Crystal record: K2LaBiTe4 (P2/m)

K2LaBiTe4 was modelled from Cs2LaBiSe4 (P2/m) by replacing Se by Te, then replacing Cs by K.

How was it computed?
r2SCAN: meta-GGA DFT (our DFT code), gave the structure
HSE06: hybrid DFT (our DFT code), at the r2SCAN geometry
PBEsol: plane-wave DFT (our DFT code), relaxed for itself
PET-MAD-S 1.6: machine-learned potential, relaxed for itself

Computing times, on virtual CPUs of a shared AMD EPYC server
Method | k-points | One run
r2SCAN (our DFT code) | 3×6×3 | 54 s on 1 CPU
PBEsol (our DFT code) | 3×6×3 | 46 s on 1 CPU
mTASK (VASP) | 3×6×3 | not given
HISS (our DFT code) | 2×3×2 | 63 s on 1 CPU
HSE06 (our DFT code) | 2×3×2 | 52 s on 1 CPU
PET-MAD-S 1.6 | n/a | under 1 s on 1 CPU
One run is the wall time to compute the 8-atom cell from scratch, at fixed geometry with those k-points, plus any analysis of its bands, orbitals and charges, which differs between methods.

Spin-orbit coupling is left out of the properties listed below, though the crystal holds Bi and Te.

Where are the atoms?
Monoclinic, P2/m (No. 10), with a = 8.054 Å, b = 4.647 Å, c = 8.626 Å, β = 108.2°
Te 2m (0.245, 0, 0.717), 2n (0.268, 1/2, 0.286)
K 1a (0, 0, 0), 1e (1/2, 1/2, 0)
La 1f (0, 1/2, 1/2)
Bi 1g (1/2, 0, 1/2)

K has 6 Te at 3.53 to 3.58 Å; La has 6 Te at 3.24 to 3.25 Å; Bi has 6 Te at 3.18 to 3.19 Å.

What does the calculation predict?
Property | r2SCAN | HSE06 | PBEsol | PET-MAD-S 1.6
Band gap (eV) | 1.79 | 2.09 | 1.43 | n/a
Formation energy (eV/atom) | −1.241 | n/a | −1.014 | −1.261
Volume per atom (Å³) | 38.35 | n/a | 36.92 | 37.98
Mean static permittivity | 25.6 | n/a | 20.9 | n/a
Bulk modulus (GPa) | n/a | n/a | 27 | 27
Harmonic-mean hole mass (m_e) | 0.64 | n/a | 0.56 | n/a
Mean electronic permittivity | 7.36 | n/a | 8.37 | n/a
Shear modulus (GPa) | n/a | n/a | 15 | 15
Debye temperature from elasticity (K) | n/a | n/a | 167 | 171

In r2SCAN the gap is indirect; the valence edge is mainly Te p.

What is known of its stability?
At 0 K, r2SCAN finds no imaginary vibration at the zone centre.